ZrTiSi3 (Cmmm)

ZrTiSi3 was derived from HfNiSi3 (P2/m) by replacing Hf by Zr, then replacing Ni by Ti.

We optimised the atoms and lattice with plane-wave r2SCAN, keeping the symmetry. For comparison we relaxed it with the hybrid HSE06 and PBEsol.

Computing times, on virtual CPUs of a shared AMD EPYC server
Method | k-points | One run
r2SCAN | 9×9×9 | 1.7 min on 1 CPU
PBEsol | 9×9×9 | 59 s on 1 CPU
r2SCAN+rVV10 | 9×9×9 | 60 s on 1 CPU
HSE03 | 9×9×9 | 66 s on 16 CPUs
HSE06 | 9×9×9 | 47 s on 16 CPUs
One run is the wall time to compute the 10-atom cell from scratch, at fixed geometry with those k-points, plus any analysis of its bands, orbitals and charges, which differs between methods.

The cell's proportions changed by 27% as it relaxed. HSE06 tends to make a metal's bands too wide and its moments too large, so a GGA is often nearer to measurement. The density of states is a broadened average over interpolated bands, and can be 20% or more from the value at the Fermi level itself.

The crystal is orthorhombic (Cmmm). Its primitive cell in extended XYZ format, in Å:
10
Lattice="0 -0.7043 3.6694 3.6928 0 0 0 12.5283 0.5024" pbc="T T T"
Si 0 11.017 2.115
Si 0 0.807 2.057
Si 1.846 1.167 0.224
Si 1.846 10.657 3.948
Si 1.846 6.81 1.307
Si 1.846 5.014 2.865
Ti 1.846 9.341 1.793
Ti 1.846 2.483 2.379
Zr 0 4.631 0.889
Zr 0 7.193 3.283

Formation energy (eV/atom): r2SCAN gives −0.352, HSE06 gives −0.378, PBEsol gives −0.428
Volume per atom (Å³): r2SCAN gives 17.11, HSE06 gives 16.95, PBEsol gives 16.74
Bulk modulus (GPa): PBEsol gives 121
Density of states at E_F (states/eV per atom): r2SCAN gives 0.45, HSE06 gives 0.38, PBEsol gives 0.48
Shear modulus (GPa): PBEsol gives 69
Debye temperature from elasticity (K): PBEsol gives 509

It has no band gap in r2SCAN, and the states at the Fermi level are mainly Ti d and Zr d. It has none in HSE03 or HSE06 either.

At 0 K, PBEsol finds no imaginary vibration at the zone centre.